Relaxed structures: CaMn2P2

A uniaxial stress strained CaMn2P2 along [0001]. Positive strain is tensile. The atoms and the rest of the lattice relaxed, so that the only stress is the imposed one.

CaMn2P2 (P-3m1), spin-polarized, relaxed in r2SCAN (our DFT code):
{"group": "P-3m1", "cell": {"a": 3.885, "c": 6.808}, "sites": [["Ca", "1a", 0, 0, 0], ["Mn", "2d", "1/3", "2/3", 0.3813], ["P", "2d", "1/3", "2/3", 0.7246]]}

CaMn2P2 (P-3m1), spin-polarized, relaxed in TPSS (VASP) (doubtful):
{"group": "P-3m1", "cell": {"a": 3.782, "c": 6.777}, "sites": [["Ca", "1a", 0, 0, 0], ["Mn", "2d", "1/3", "2/3", 0.3855], ["P", "2d", "1/3", "2/3", 0.7209]]}

CaMn2P2 (P-3m1), -1.5% uniaxial strain along [0001], spin-polarized, relaxed in r2SCAN (our DFT code):
{"group": "P-3m1", "cell": {"a": 3.895, "c": 6.706}, "sites": [["Ca", "1a", 0, 0, 0], ["Mn", "2d", "1/3", "2/3", 0.3794], ["P", "2d", "1/3", "2/3", 0.7252]]}

CaMn2P2 (P-3m1), -1.5% uniaxial strain along [0001], spin-polarized, relaxed in PBEsol (our DFT code):
{"group": "P-3m1", "cell": {"a": 3.737, "c": 6.586}, "sites": [["Ca", "1a", 0, 0, 0], ["Mn", "2d", "1/3", "2/3", 0.3817], ["P", "2d", "1/3", "2/3", 0.718]]}

CaMn2P2 (P-3m1), -1.5% uniaxial strain along [0001], spin-polarized, relaxed in TPSS (VASP) (doubtful):
{"group": "P-3m1", "cell": {"a": 3.794, "c": 6.676}, "sites": [["Ca", "1a", 0, 0, 0], ["Mn", "2d", "1/3", "2/3", 0.3837], ["P", "2d", "1/3", "2/3", 0.7222]]}

CaMn2P2 (P-3m1), -1.5% uniaxial strain along [0001], spin-polarized, relaxed in HISS (our DFT code) (doubtful):
{"group": "P-3m1", "cell": {"a": 4.216, "c": 6.827}, "sites": [["Ca", "1a", 0, 0, 0], ["Mn", "2d", "1/3", "2/3", 0.3633], ["P", "2d", "1/3", "2/3", 0.7455]]}

CaMn2P2 (P-3m1), -1.5% uniaxial strain along [0001], spin-polarized, relaxed in HSE06 (our DFT code) (doubtful):
{"group": "P-3m1", "cell": {"a": 4.209, "c": 6.816}, "sites": [["Ca", "1a", 0, 0, 0], ["Mn", "2d", "1/3", "2/3", 0.3635], ["P", "2d", "1/3", "2/3", 0.7452]]}

CaMn2P2 (P-3m1), -0.75% uniaxial strain along [0001], spin-polarized, relaxed in r2SCAN (our DFT code):
{"group": "P-3m1", "cell": {"a": 3.89, "c": 6.757}, "sites": [["Ca", "1a", 0, 0, 0], ["Mn", "2d", "1/3", "2/3", 0.3804], ["P", "2d", "1/3", "2/3", 0.7249]]}

CaMn2P2 (P-3m1), -0.75% uniaxial strain along [0001], spin-polarized, relaxed in PBEsol (our DFT code):
{"group": "P-3m1", "cell": {"a": 3.732, "c": 6.636}, "sites": [["Ca", "1a", 0, 0, 0], ["Mn", "2d", "1/3", "2/3", 0.3826], ["P", "2d", "1/3", "2/3", 0.7173]]}

CaMn2P2 (P-3m1), -0.75% uniaxial strain along [0001], spin-polarized, relaxed in TPSS (VASP) (doubtful):
{"group": "P-3m1", "cell": {"a": 3.787, "c": 6.727}, "sites": [["Ca", "1a", 0, 0, 0], ["Mn", "2d", "1/3", "2/3", 0.3846], ["P", "2d", "1/3", "2/3", 0.7215]]}

CaMn2P2 (P-3m1), -0.75% uniaxial strain along [0001], spin-polarized, relaxed in HISS (our DFT code) (doubtful):
{"group": "P-3m1", "cell": {"a": 4.21, "c": 6.878}, "sites": [["Ca", "1a", 0, 0, 0], ["Mn", "2d", "1/3", "2/3", 0.3639], ["P", "2d", "1/3", "2/3", 0.745]]}

CaMn2P2 (P-3m1), -0.75% uniaxial strain along [0001], spin-polarized, relaxed in HSE06 (our DFT code) (doubtful):
{"group": "P-3m1", "cell": {"a": 4.203, "c": 6.868}, "sites": [["Ca", "1a", 0, 0, 0], ["Mn", "2d", "1/3", "2/3", 0.3642], ["P", "2d", "1/3", "2/3", 0.7446]]}

CaMn2P2 (P-3m1), +0.75% uniaxial strain along [0001], spin-polarized, relaxed in r2SCAN (our DFT code):
{"group": "P-3m1", "cell": {"a": 3.878, "c": 6.859}, "sites": [["Ca", "1a", 0, 0, 0], ["Mn", "2d", "1/3", "2/3", 0.3823], ["P", "2d", "1/3", "2/3", 0.7245]]}

CaMn2P2 (P-3m1), +0.75% uniaxial strain along [0001], spin-polarized, relaxed in PBEsol (our DFT code):
{"group": "P-3m1", "cell": {"a": 3.721, "c": 6.736}, "sites": [["Ca", "1a", 0, 0, 0], ["Mn", "2d", "1/3", "2/3", 0.3846], ["P", "2d", "1/3", "2/3", 0.7162]]}

CaMn2P2 (P-3m1), +0.75% uniaxial strain along [0001], spin-polarized, relaxed in TPSS (VASP) (doubtful):
{"group": "P-3m1", "cell": {"a": 3.776, "c": 6.828}, "sites": [["Ca", "1a", 0, 0, 0], ["Mn", "2d", "1/3", "2/3", 0.3865], ["P", "2d", "1/3", "2/3", 0.7203]]}

CaMn2P2 (P-3m1), +0.75% uniaxial strain along [0001], spin-polarized, relaxed in HISS (our DFT code) (doubtful):
{"group": "P-3m1", "cell": {"a": 4.198, "c": 6.982}, "sites": [["Ca", "1a", 0, 0, 0], ["Mn", "2d", "1/3", "2/3", 0.3651], ["P", "2d", "1/3", "2/3", 0.7439]]}

CaMn2P2 (P-3m1), +0.75% uniaxial strain along [0001], spin-polarized, relaxed in HSE06 (our DFT code) (doubtful):
{"group": "P-3m1", "cell": {"a": 4.19, "c": 6.971}, "sites": [["Ca", "1a", 0, 0, 0], ["Mn", "2d", "1/3", "2/3", 0.3654], ["P", "2d", "1/3", "2/3", 0.7436]]}

CaMn2P2 (P-3m1), +1.5% uniaxial strain along [0001], spin-polarized, relaxed in r2SCAN (our DFT code):
{"group": "P-3m1", "cell": {"a": 3.873, "c": 6.91}, "sites": [["Ca", "1a", 0, 0, 0], ["Mn", "2d", "1/3", "2/3", 0.3832], ["P", "2d", "1/3", "2/3", 0.7244]]}

CaMn2P2 (P-3m1), +1.5% uniaxial strain along [0001], spin-polarized, relaxed in PBEsol (our DFT code):
{"group": "P-3m1", "cell": {"a": 3.716, "c": 6.786}, "sites": [["Ca", "1a", 0, 0, 0], ["Mn", "2d", "1/3", "2/3", 0.3855], ["P", "2d", "1/3", "2/3", 0.7156]]}

CaMn2P2 (P-3m1), +1.5% uniaxial strain along [0001], spin-polarized, relaxed in TPSS (VASP) (doubtful):
{"group": "P-3m1", "cell": {"a": 3.77, "c": 6.879}, "sites": [["Ca", "1a", 0, 0, 0], ["Mn", "2d", "1/3", "2/3", 0.3874], ["P", "2d", "1/3", "2/3", 0.7197]]}

CaMn2P2 (P-3m1), +1.5% uniaxial strain along [0001], spin-polarized, relaxed in HISS (our DFT code) (doubtful):
{"group": "P-3m1", "cell": {"a": 4.193, "c": 7.034}, "sites": [["Ca", "1a", 0, 0, 0], ["Mn", "2d", "1/3", "2/3", 0.3655], ["P", "2d", "1/3", "2/3", 0.7434]]}

CaMn2P2 (P-3m1), +1.5% uniaxial strain along [0001], spin-polarized, relaxed in HSE06 (our DFT code) (doubtful):
{"group": "P-3m1", "cell": {"a": 4.184, "c": 7.023}, "sites": [["Ca", "1a", 0, 0, 0], ["Mn", "2d", "1/3", "2/3", 0.3659], ["P", "2d", "1/3", "2/3", 0.743]]}

CaMn2P2 (P-3m1), +1.5% uniaxial strain along [0001], other dimensions held, spin-polarized, relaxed in r2SCAN (our DFT code):
{"group": "P-3m1", "cell": {"a": 3.885, "c": 6.91}, "sites": [["Ca", "1a", 0, 0, 0], ["Mn", "2d", "1/3", "2/3", 0.3829], ["P", "2d", "1/3", "2/3", 0.7244]]}

CaMn2P2 (P-3m1), +1.5% uniaxial strain along [0001], other dimensions held, spin-polarized, relaxed in PBEsol (our DFT code):
{"group": "P-3m1", "cell": {"a": 3.726, "c": 6.786}, "sites": [["Ca", "1a", 0, 0, 0], ["Mn", "2d", "1/3", "2/3", 0.3853], ["P", "2d", "1/3", "2/3", 0.7154]]}

CaMn2P2 (P-3m1), +1.5% uniaxial strain along [0001], other dimensions held, spin-polarized, relaxed in TPSS (VASP) (doubtful):
{"group": "P-3m1", "cell": {"a": 3.782, "c": 6.879}, "sites": [["Ca", "1a", 0, 0, 0], ["Mn", "2d", "1/3", "2/3", 0.3872], ["P", "2d", "1/3", "2/3", 0.7195]]}

CaMn2P2 (P-3m1), +1.5% uniaxial strain along [0001], other dimensions held, spin-polarized, relaxed in HISS (our DFT code) (doubtful):
{"group": "P-3m1", "cell": {"a": 4.207, "c": 7.034}, "sites": [["Ca", "1a", 0, 0, 0], ["Mn", "2d", "1/3", "2/3", 0.3655], ["P", "2d", "1/3", "2/3", 0.743]]}

CaMn2P2 (P-3m1), +1.5% uniaxial strain along [0001], other dimensions held, spin-polarized, relaxed in HSE06 (our DFT code) (doubtful):
{"group": "P-3m1", "cell": {"a": 4.196, "c": 7.023}, "sites": [["Ca", "1a", 0, 0, 0], ["Mn", "2d", "1/3", "2/3", 0.3659], ["P", "2d", "1/3", "2/3", 0.7427]]}
